Crystal record: Rb2MnFeF6 (P4/mmm)

The starting structure is that of K2MgCuF6 (P4/mmm), with Cu replaced by Fe, K replaced by Rb, and Mg replaced by Mn.

Method
VASP relaxed the atoms and the lattice in PBE+U, with PBE PAW potentials (F, Mn_pv, Fe_pv, Rb_sv), a 520 eV cutoff, Gaussian smearing of 0.05 eV, U = 3.9 eV on Mn d, U = 5.3 eV on Fe d and 4×4×3 k-points along the computed cell's own vectors. r2SCAN was run once at that geometry, with no U, from the same starting spins. The spins are collinear and spin–orbit coupling is left out, so no moment has an orbital part. An atom's moment is the part within a sphere round it, so the atoms' moments needn't add up to the cell's. In a test, such moments on V to Ni lay typically 0.2 to 0.4 μB from measured ordered moments. In a test, a search of spin orders like the one below ended with antiparallel spins for three in four known antiferromagnets, and with parallel ones for seven in eight ferromagnets.

Computing times, on virtual CPUs of a shared Intel Xeon server
Method | k-points | Work | Runs | Total CPU time
PBE+U (VASP) | 4×4×3 | 1 cell of 20 atoms, relaxed | 9 | 2.4 h
r2SCAN (VASP) | 4×4×3 | 1 cell of 20 atoms, fixed geometry | 1 | 59 min
A total includes any relaxation, mostly from another method's geometry, and further runs for band edges, spin states, other properties or references, whose cells and meshes can differ.

The PBE+U formation energy is against the pure elements, each relaxed by the same method but with no U on Mn or Fe. It includes the fitted corrections of Wang et al. (2021) that the Materials Project uses: −0.462 eV for each F, −1.668 eV for each Mn and −2.256 eV for each Fe. In a test on known compounds, such values lay typically 0.05 eV per atom from measured enthalpies, and over 0.18 in one case of ten. It doesn't show whether the crystal is stable against other compounds.

Structure
The crystal is tetragonal (P4/mmm). Its 20-atom cell in fractional coordinates:
a, b, c = 6.082, 6.082, 8.453 Å; α, β, γ = 90°, 90°, 90°
F 0 0 0.7562
F 0 0 0.2438
F 0.75 0.25 0
F 0.75 0.25 0.5
F 0.75 0.75 0
F 0.75 0.75 0.5
F 0.5 0.5 0.7562
F 0.5 0.5 0.2438
F 0.25 0.75 0
F 0.25 0.75 0.5
F 0.25 0.25 0
F 0.25 0.25 0.5
Mn 0 0 0.5
Mn 0.5 0.5 0.5
Fe 0 0 0
Fe 0.5 0.5 0
Rb 0.5 0 0.7566
Rb 0.5 0 0.2434
Rb 0 0.5 0.7566
Rb 0 0.5 0.2434

Spin moments in μB, in the same order of atoms:
PBE+U: 0.00 0.00 0.00 0.00 0.00 0.00 0.00 0.00 0.00 0.00 0.00 0.00 4.66 −4.66 −3.77 3.77 0.00 0.00 0.00 0.00
r2SCAN: −0.02 −0.02 0.00 0.00 0.00 0.00 0.02 0.02 0.00 0.00 0.00 0.00 4.60 −4.60 −3.67 3.67 0.00 0.00 0.00 0.00

Results
Net spin moment of the 20-atom cell: PBE+U gives 0.00 μB, r2SCAN gives 0.00 μB
Formation energy: PBE+U gives −2.914 eV/atom
Volume: PBE+U gives 15.63 Å³ per atom

In PBE+U the state given has antiparallel spins that cancel, and a gap at the computed k-points. Its spins started with sizes of 5 μB on Mn and 5 μB on Fe. The cell was doubled to hold this order. The crystal was first relaxed from a start with parallel spins, and two other patterns of signs were then tried at that geometry. The lower lay 20 meV per atom of Fe or Mn below the first state, so it was relaxed in its turn and is the one given. The first had parallel spins, with a net moment of 18.00 μB for this cell. An order that wasn't tried may lie lower. The relaxation kept the symmetry of the atoms and their starting spins. Any distortions of under 0.02 Å were then averaged out.